Computed properties of Hf2CuZnSi4 (P-4m2)

The starting structure is that of ZrCuSi2 (P4/nmm), with half of the Cu replaced by Zn and Zr replaced by Hf in one ordered arrangement.

We optimised the atoms and lattice with plane-wave PBEsol in Quantum ESPRESSO, keeping the symmetry. For comparison we relaxed it with the machine-learned potential PET-OMAD-S.

Computing times, on virtual CPUs of a shared server
Method | k-points | One run
PBEsol (Quantum ESPRESSO) | 11×11×5 | 1.9 min on 8 CPUs
rSCAN (VASP) | 11×11×5 | not given
PET-OMAD-S | n/a | under 1 s on 1 CPU
One run is the wall time to compute the 8-atom cell from scratch, at fixed geometry with those k-points, plus any analysis of its bands, orbitals and charges, which differs between methods.

The density of states is a broadened average over interpolated bands, and can be 20% or more from the value at the Fermi level itself.

Property | Method and value
Formation energy (eV/atom) | PBEsol gives −0.529, PET-OMAD-S gives −0.520
Volume per atom (Å³) | PBEsol gives 14.98, PET-OMAD-S gives 15.06
Bulk modulus (GPa) | PET-OMAD-S gives 129
Density of states at E_F (states/eV per atom) | PBEsol gives 0.15

It has no band gap in PBEsol, and the states at the Fermi level are mainly Hf d and Si p.

At 0 K, PET-OMAD-S finds no imaginary vibration in a supercell of 32 atoms.

data_Hf2CuZnSi4
_symmetry_space_group_name_H-M 'P-4m2'
_symmetry_Int_Tables_number 115
_cell_length_a 3.662
_cell_length_b 3.662
_cell_length_c 8.936
_cell_angle_alpha 90
_cell_angle_beta 90
_cell_angle_gamma 90
loop_
_atom_site_label
_atom_site_fract_x
_atom_site_fract_y
_atom_site_fract_z
Si1 0 0.5 0.1871
Si2 0.5 0.5 0.5
Si3 0 0 0.5
Cu1 0.5 0.5 0
Zn1 0 0 0
Hf1 0.5 0 0.2674